Hexagonal SrMg4Hf from first principles

SrMg4Hf was modelled from SrMg4Ti (P-6m2; itself made from Mg2Y by substitution) by replacing Ti by Hf.

LDA: plane-wave DFT (VASP), gave the structure
SevenNet-l3i5: machine-learned potential, relaxed for itself
r2SCAN: meta-GGA DFT (VASP), at the LDA geometry

Computing times, on virtual CPUs of a shared server
Method | k-points | One run
LDA (VASP) | 6×6×3 | 2 min on 1 CPU
r2SCAN (VASP) | 6×6×3 | 5.6 min on 2 CPUs
SevenNet-l3i5 | n/a | under 1 s on 1 CPU
One run is the wall time to compute the 12-atom cell from scratch, at fixed geometry with those k-points, plus any analysis of its bands, orbitals and charges, which differs between methods.

The density of states is a broadened average over interpolated bands, and can be 20% or more from the value at the Fermi level itself.

The crystal is hexagonal (P-6m2). Its primitive cell in POSCAR format:
SrMg4Hf
1.0
2.9618 5.13 0
-5.9236 0 0
0 0 9.6927
Mg Hf Sr
8 2 2
Direct
0.3333 0.6667 0.7529
0.3333 0.6667 0.2471
0.9991 0.4996 0
0.1626 0.3251 0.5
0.1626 0.8374 0.5
0.5004 0.4996 0
0.5004 0.0009 0
0.6749 0.8374 0.5
0 0 0.8538
0 0 0.1462
0.6667 0.3333 0.3015
0.6667 0.3333 0.6985

Property | Method and value
Formation energy (eV/atom) | LDA gives 0.176, SevenNet-l3i5 gives 0.146
Volume per atom (Å³) | LDA gives 24.55, SevenNet-l3i5 gives 26.29
Bulk modulus (GPa) | SevenNet-l3i5 gives 38
Density of states within 0.4 eV of E_F (states/eV per atom) | LDA gives 0.99, r2SCAN gives 0.91

It has no band gap in LDA.

At 0 K, SevenNet-l3i5 finds no imaginary vibration in a supercell of 48 atoms. In LDA it is unstable against its elements.